Relaxed structures: NiSiC

In NiSiC, every Ni atom was replaced by Co, Cu, Pd or Pt. Each began in the structure of NiSiC, and the atoms and the lattice relaxed within its symmetry.

CuSiC (F-43m), unstable to distortion according to a learned potential, relaxed in PBEsol (Quantum ESPRESSO):
{"group": "F-43m", "cell": {"a": 5.194}, "sites": [["C", "4d", 0.25, 0.25, 0.75], ["Cu", "4a", 0, 0, 0], ["Si", "4c", 0.25, 0.25, 0.25]]}

PdSiC (F-43m), held on the lattice of NiSiC, relaxed in PBEsol (Quantum ESPRESSO):
{"group": "F-43m", "cell": {"a": 5.003}, "sites": [["C", "4d", 0.25, 0.25, 0.75], ["Pd", "4a", 0, 0, 0], ["Si", "4c", 0.25, 0.25, 0.25]]}
